Relaxed structures: BeZn2Te3

Films of BeZn2Te3 with (11-20) faces were cut to different thicknesses. Each has the bulk's composition, and bare surfaces. Indices refer to the conventional cell of the ordered crystal (P3m1). On the cubic axes of the simpler crystal in which Be and Zn aren't told apart, (11-20) is of the type {110}. The in-plane lattice was held at the bulk's, and all atoms relaxed.

The (11-20) surface of BeZn2Te3 (P3m1), 4.2 Å film, relaxed in HSE06 (VASP):
12
Lattice="10.3863 0 0 0 7.315 0 0 0 15.0937" pbc="T T F"
Te 9.688 0.972 6.177
Te 2.849 3.552 6.215
Te 6.034 5.899 6.533
Zn 1.678 1.427 7.167
Be 4.997 3.847 7.195
Zn 8.51 6.247 7.296
Zn 8.51 2.59 7.797
Be 4.997 0.189 7.899
Zn 1.678 5.085 7.927
Te 6.034 2.242 8.561
Te 9.688 4.63 8.917
Te 2.849 7.21 8.879

The (11-20) surface of BeZn2Te3 (P3m1), 4.2 Å film, relaxed in PBEsol (VASP):
12
Lattice="10.2743 0 0 0 7.2525 0 0 0 15.0937" pbc="T T F"
Te 9.583 0.968 6.18
Te 2.808 3.511 6.212
Te 5.981 5.85 6.504
Zn 1.653 1.411 7.185
Be 4.946 3.816 7.209
Zn 8.421 6.201 7.302
Zn 8.421 2.575 7.792
Be 4.946 0.19 7.884
Zn 1.653 5.038 7.909
Te 5.981 2.223 8.59
Te 9.583 4.594 8.913
Te 2.808 7.137 8.881

The (11-20) surface of BeZn2Te3 (P3m1), 4.2 Å film, relaxed in r2SCAN (VASP):
12
Lattice="10.3549 0 0 0 7.3084 0 0 0 15.0937" pbc="T T F"
Te 9.659 0.973 6.189
Te 2.828 3.538 6.221
Te 6.029 5.897 6.519
Zn 1.664 1.427 7.183
Be 4.987 3.844 7.197
Zn 8.487 6.246 7.298
Zn 8.487 2.592 7.796
Be 4.987 0.19 7.896
Zn 1.664 5.081 7.911
Te 6.029 2.242 8.575
Te 9.659 4.627 8.905
Te 2.828 7.192 8.873

The (11-20) surface of BeZn2Te3 (P3m1), 6.3 Å film, relaxed in HSE06 (VASP):
18
Lattice="10.3863 0 0 0 7.315 0 0 0 17.1873" pbc="T T F"
Te 9.507 1.227 6.233
Te 2.816 3.666 6.255
Te 5.919 6.014 6.511
Zn 1.635 1.435 6.843
Zn 8.47 6.276 6.917
Be 5.041 3.85 7.049
Zn 8.734 2.216 8.594
Te 6.023 2.274 8.594
Zn 2 4.664 8.594
Te 9.7 4.699 8.594
Te 2.793 7.197 8.594
Be 5.241 7.165 8.594
Be 5.041 3.85 10.138
Zn 1.635 1.435 10.344
Zn 8.47 6.276 10.27
Te 5.919 6.014 10.677
Te 2.816 3.666 10.932
Te 9.507 1.227 10.954

The (11-20) surface of BeZn2Te3 (P3m1), 6.3 Å film, relaxed in PBEsol (VASP):
18
Lattice="10.2743 0 0 0 7.2525 0 0 0 17.1873" pbc="T T F"
Te 9.396 1.221 6.248
Te 2.769 3.638 6.262
Te 5.859 5.972 6.505
Zn 1.603 1.433 6.894
Zn 8.379 6.233 6.969
Be 4.985 3.821 7.076
Te 5.979 2.241 8.594
Zn 8.655 2.181 8.594
Zn 1.991 4.604 8.594
Te 9.609 4.641 8.594
Te 2.761 7.12 8.594
Be 5.201 7.101 8.594
Be 4.985 3.821 10.112
Zn 8.379 6.233 10.218
Zn 1.603 1.433 10.293
Te 5.859 5.972 10.682
Te 9.396 1.221 10.94
Te 2.769 3.638 10.926

The (11-20) surface of BeZn2Te3 (P3m1), 6.3 Å film, relaxed in r2SCAN (VASP):
18
Lattice="10.3549 0 0 0 7.3084 0 0 0 17.1873" pbc="T T F"
Te 9.479 1.225 6.244
Te 2.79 3.654 6.261
Te 5.916 6.01 6.492
Zn 1.619 1.436 6.874
Zn 8.445 6.282 6.941
Be 5.029 3.845 7.039
Zn 8.717 2.221 8.594
Te 6.02 2.275 8.594
Zn 1.984 4.655 8.594
Te 9.67 4.696 8.594
Te 2.776 7.18 8.594
Be 5.236 7.154 8.594
Be 5.029 3.845 10.148
Zn 8.445 6.282 10.246
Zn 1.619 1.436 10.314
Te 5.916 6.01 10.695
Te 9.479 1.225 10.944
Te 2.79 3.654 10.926

The (11-20) surface of BeZn2Te3 (P3m1), 8.4 Å film, relaxed in HSE06 (VASP):
24
Lattice="10.3863 0 0 0 7.315 0 0 0 19.281" pbc="T T F"
Te 9.529 1.215 6.137
Te 2.821 3.661 6.181
Te 5.896 6.038 6.548
Zn 1.62 1.475 6.9
Zn 8.432 6.344 6.992
Be 4.999 3.88 7.107
Zn 8.684 2.294 8.39
Zn 1.898 4.751 8.398
Te 5.997 2.328 8.641
Te 9.628 4.757 8.649
Te 2.781 7.236 8.639
Be 5.225 7.226 8.574
Te 9.628 1.099 10.632
Te 2.781 3.579 10.642
Te 5.997 5.986 10.64
Be 5.225 3.569 10.707
Zn 1.898 1.093 10.883
Zn 8.684 5.951 10.891
Be 4.999 0.222 12.174
Zn 8.432 2.687 12.289
Zn 1.62 5.132 12.381
Te 5.896 2.381 12.733
Te 2.821 0.004 13.1
Te 9.529 4.872 13.144

The (11-20) surface of BeZn2Te3 (P3m1), 8.4 Å film, relaxed in PBEsol (VASP):
24
Lattice="10.2743 0 0 0 7.2525 0 0 0 19.281" pbc="T T F"
Te 9.421 1.214 6.166
Te 2.77 3.633 6.199
Te 5.837 5.997 6.546
Zn 1.589 1.475 6.961
Zn 8.342 6.309 7.049
Be 4.943 3.853 7.136
Zn 8.6 2.263 8.413
Zn 1.879 4.694 8.415
Be 5.182 7.161 8.583
Te 5.947 2.3 8.653
Te 9.528 4.707 8.662
Te 2.746 7.161 8.652
Te 9.528 1.081 10.619
Te 2.746 3.535 10.629
Te 5.947 5.926 10.628
Be 5.182 3.535 10.698
Zn 1.879 1.068 10.866
Zn 8.6 5.89 10.868
Be 4.943 0.226 12.145
Zn 8.342 2.683 12.232
Zn 1.589 5.101 12.32
Te 5.837 2.371 12.735
Te 2.77 0.007 13.082
Te 9.421 4.84 13.115

The (11-20) surface of BeZn2Te3 (P3m1), 8.4 Å film, relaxed in r2SCAN (VASP):
24
Lattice="10.3549 0 0 0 7.3084 0 0 0 19.281" pbc="T T F"
Te 9.495 1.219 6.156
Te 2.792 3.657 6.195
Te 5.901 6.033 6.524
Zn 1.599 1.487 6.932
Zn 8.418 6.347 7.012
Be 4.99 3.877 7.096
Zn 8.659 2.291 8.407
Zn 1.89 4.738 8.415
Te 5.989 2.326 8.636
Te 9.599 4.748 8.648
Te 2.759 7.222 8.633
Be 5.215 7.214 8.561
Te 9.599 1.094 10.633
Te 2.759 3.568 10.648
Te 5.989 5.98 10.645
Be 5.215 3.56 10.72
Zn 1.89 1.084 10.866
Zn 8.659 5.945 10.874
Be 4.99 0.223 12.185
Zn 8.418 2.693 12.269
Zn 1.599 5.141 12.349
Te 5.901 2.378 12.757
Te 2.792 0.003 13.086
Te 9.495 4.873 13.125
